Relaxed structures: Ba2ZrTiO6

One point defect at a time was put into Ba2ZrTiO6: O vacancy (next to 2 Zr); O vacancy (next to 1 Ti). The perfect cell has 30 atoms. Its lattice was held, and the atoms relaxed.

A neutral O vacancy (next to 2 Zr) in Ba2ZrTiO6 (Cm), 30-atom cell, spin-polarized, relaxed in PBEsol:
29
Lattice="5.7303 0 4.1679 0 5.7303 4.1679 -5.7303 -5.7303 4.1679" pbc="T T T"
Ti -2.868 -2.868 3.727
O -1.463 -1.463 3.788
O 1.457 -1.461 3.809
O -1.461 1.457 3.809
O 1.459 1.459 3.81
Zr 0.002 0.002 3.926
O -4.273 -4.273 3.988
Ba -0.006 -2.861 5.915
Ba -2.861 -0.006 5.915
O -0.011 -0.011 5.942
Ba 2.841 -0.009 5.925
Ba -0.009 2.841 5.925
O 2.871 2.871 6.026
O -2.827 -2.827 6.074
Ti -2.854 -2.854 7.938
Ti 2.858 2.858 7.88
Zr 0 0 8.039
O 1.475 1.475 8.034
O -1.46 -4.272 8.143
O -4.272 -1.46 8.143
O -1.465 -1.465 8.072
O 1.475 -1.472 8.061
O -1.472 1.475 8.061
O 4.267 4.267 8.136
Ba 0.016 -2.844 10.086
Ba -2.844 0.016 10.086
O 0.014 0.014 10.147
O 2.817 2.817 10.21
Zr -0.001 -0.001 12.15

A neutral O vacancy (next to 1 Ti) in Ba2ZrTiO6 (Cm), 30-atom cell, spin-polarized, relaxed in PBEsol:
{"group": "C2/m", "cell": {"a": 11.626, "b": 8.104, "c": 9.113, "beta": 106.97}, "sites": [["Ba", "4e", 0.25, 0.25, 0], ["Ba", "8j", 0.0804, 0.2483, 0.3324], ["O", "2d", 0, 0.5, 0.5], ["O", "4g", 0, 0.2572, 0], ["O", "4i", 0.081, 0.5, 0.8372], ["O", "4i", 0.0842, 0, 0.8237], ["O", "4i", 0.1648, 0.5, 0.1655], ["O", "4i", 0.1673, 0, 0.1659], ["O", "4i", 0.2438, 0, 0.5043], ["O", "8j", 0.1647, 0.2399, 0.6641], ["Ti", "2b", 0, 0.5, 0], ["Ti", "4i", 0.1859, 0, 0.6843], ["Zr", "2a", 0, 0, 0], ["Zr", "4i", 0.1669, 0.5, 0.6663]]}
